Crystal record: Ga4Al2P5Sb (Cm)

The starting structure is that of GaP (F-43m), with 1/6 of the P replaced by Sb and 1/3 of the Ga replaced by Al in one ordered arrangement.

Method
The geometry is from PBEsol (VASP, 450 eV cutoff) under symmetry constraints. Single-point runs followed with the hybrid HSE06@PBE (GPAW). Values from the machine-learned potential MACE-MPA-0 follow a separate relaxation.

Computing times, on virtual CPUs of a shared server
Method | k-points | One run
PBEsol (VASP) | 7×4×7 | not given
HSE06@PBE (GPAW) | 4×2×4 | 8.4 min on 2 CPUs
MACE-MPA-0 | n/a | under 1 s on 1 CPU
One run is the wall time to compute the 12-atom cell from scratch, at fixed geometry with those k-points, plus any analysis of its bands, orbitals and charges, which differs between methods.

The formation energy's elemental references include orthorhombic P.

Properties
Band gap (eV): PBEsol gives 0.57, HSE06@PBE gives 1.27
Formation energy (eV/atom): PBEsol gives −0.363, MACE-MPA-0 gives −0.408
Volume per atom (Å³): PBEsol gives 21.49, MACE-MPA-0 gives 22.13
Bulk modulus (GPa): MACE-MPA-0 gives 79

In PBEsol the gap is nearly direct; the valence edge is mainly Sb p and Ga p.

Stability
At 0 K, MACE-MPA-0 finds no imaginary vibration in a supercell of 48 atoms.

Structure
data_Ga4Al2P5Sb
_symmetry_space_group_name_H-M 'Cm'
_symmetry_Int_Tables_number 8
_cell_length_a 20.435
_cell_length_b 3.931
_cell_length_c 6.808
_cell_angle_alpha 90
_cell_angle_beta 109.41
_cell_angle_gamma 90
loop_
_atom_site_label
_atom_site_fract_x
_atom_site_fract_y
_atom_site_fract_z
Al1 0.5045 0 0.5276
Al2 0.8328 0 0.5015
P1 0.6276 0 0.6324
P2 0.1275 0 0.1234
P3 0.2886 0 0.6175
P4 0.7899 0 0.1265
P5 0.958 0 0.6231
Ga1 0.0063 0 0.9844
Ga2 0.6685 0 0.0049
Ga3 0.1648 0 0.4959
Ga4 0.3237 0 0.9872
Sb1 0.4577 0 0.1257